Computed properties of Hf3Pb (Pm-3n)

Hf3Pb was derived from V3Pd (Pm-3n) by replacing V by Hf, then replacing Pd by Pb.

The geometry is from r2SCAN (VASP, 450 eV cutoff) under symmetry constraints. Single-point runs followed with the hybrid HSE06 (VASP). Values from PBEsol (VASP) and the machine-learned potential PET-OMat-S follow a separate relaxation.

Computing times, on virtual CPUs of a shared Intel Xeon server
Method | k-points | One run
r2SCAN (VASP) | 7×7×7 | not given
r2SCAN (GPAW) | 7×7×7 | 9.8 min on 8 CPUs
PBEsol (VASP) | 7×7×7 | not given
SCAN (VASP) | 7×7×7 | not given
HSE06 (VASP) | 6×6×6 | not given
HSE03 (VASP) | 6×6×6 | not given
PET-OMat-S | n/a | under 1 s on 1 CPU
One run is the wall time to compute the 8-atom cell from scratch, at fixed geometry with those k-points, plus any analysis of its bands, orbitals and charges, which differs between methods. HSE06 (VASP) takes its exact exchange from every second k-point along each axis. HSE03 (VASP) takes its exact exchange from every second k-point along each axis.

HSE06 tends to make a metal's bands too wide and its moments too large, so a GGA is often nearer to measurement. The density of states is a broadened average over interpolated bands, and can be 20% or more from the value at the Fermi level itself.

data_Hf3Pb
_symmetry_space_group_name_H-M 'Pm-3n'
_symmetry_Int_Tables_number 223
_cell_length_a 5.61
_cell_length_b 5.61
_cell_length_c 5.61
_cell_angle_alpha 90
_cell_angle_beta 90
_cell_angle_gamma 90
loop_
_atom_site_label
_atom_site_fract_x
_atom_site_fract_y
_atom_site_fract_z
Hf1 0 0.5 0.25
Pb1 0 0 0

Property | Method and value
Formation energy (eV/atom) | r2SCAN gives −0.049, PBEsol gives −0.055, PET-OMat-S gives 0.005
Volume per atom (Å³) | r2SCAN gives 22.06, PBEsol gives 21.51, PET-OMat-S gives 22.47
Bulk modulus (GPa) | PET-OMat-S gives 96
Density of states at E_F (states/eV per atom) | r2SCAN gives 1.18, HSE06 gives 0.88, PBEsol gives 1.22
Highest phonon at Γ (cm⁻¹) | PET-OMat-S gives 198

It has no band gap in r2SCAN, and the states at the Fermi level are mainly Hf d. It has none in HSE06 or HSE03 either.

At 0 K, SOGGA in the program VASP finds no imaginary vibration at the zone centre.